Relaxed structures: Sn3SSe5

In Sn3SSe5, one S atom in 4 was replaced by Cl or I. All runs used one cell of 36 atoms, in which the atoms and the lattice relaxed.

Cl substituting for S in Sn3SSe5 (P3m1), 1 in 4, relaxed in PBE+D3(BJ) (GPAW):
{"group": "P3m1", "cell": {"a": 7.637, "c": 18.077}, "sites": [["Cl", "1a", 0, 0, 0.0887], ["S", "3d", 0.0046, 0.5023, 0.0849], ["Se", "1a", 0, 0, 0.42], ["Se", "1a", 0, 0, 0.7553], ["Se", "1b", "1/3", "2/3", 0.2437], ["Se", "1b", "1/3", "2/3", 0.5788], ["Se", "1b", "1/3", "2/3", 0.9086], ["Se", "3d", 0.001, 0.5005, 0.4205], ["Se", "3d", 0.3312, 0.1656, 0.9179], ["Se", "3d", 0.3321, 0.1661, 0.5782], ["Se", "3d", 0.3346, 0.1673, 0.2439], ["Se", "3d", 0.5011, 0.0022, 0.7552], ["Sn", "1c", "2/3", "1/3", 0.0069], ["Sn", "1c", "2/3", "1/3", 0.3328], ["Sn", "1c", "2/3", "1/3", 0.6654], ["Sn", "3d", 0.1665, 0.333, 0.6669], ["Sn", "3d", 0.1668, 0.3335, 0.3318], ["Sn", "3d", 0.1744, 0.3488, 0.0005]]}

I substituting for S in Sn3SSe5 (P3m1), 1 in 4, relaxed in PBE+D3(BJ) (GPAW):
{"group": "P3m1", "cell": {"a": 7.653, "c": 18.375}, "sites": [["I", "1a", 0, 0, 0.102], ["S", "3d", 0.0065, 0.5033, 0.0766], ["Se", "1a", 0, 0, 0.4227], ["Se", "1a", 0, 0, 0.7534], ["Se", "1b", "1/3", "2/3", 0.2491], ["Se", "1b", "1/3", "2/3", 0.5803], ["Se", "1b", "1/3", "2/3", 0.9036], ["Se", "3d", 0.004, 0.502, 0.4248], ["Se", "3d", 0.332, 0.166, 0.9126], ["Se", "3d", 0.3322, 0.1661, 0.5791], ["Se", "3d", 0.3406, 0.1703, 0.2513], ["Se", "3d", 0.5016, 0.0033, 0.753], ["Sn", "1c", "2/3", "1/3", 0.0007], ["Sn", "1c", "2/3", "1/3", 0.3416], ["Sn", "1c", "2/3", "1/3", 0.6645], ["Sn", "3d", 0.1665, 0.3331, 0.6665], ["Sn", "3d", 0.167, 0.334, 0.3363], ["Sn", "3d", 0.1746, 0.3492, 0.9939]]}
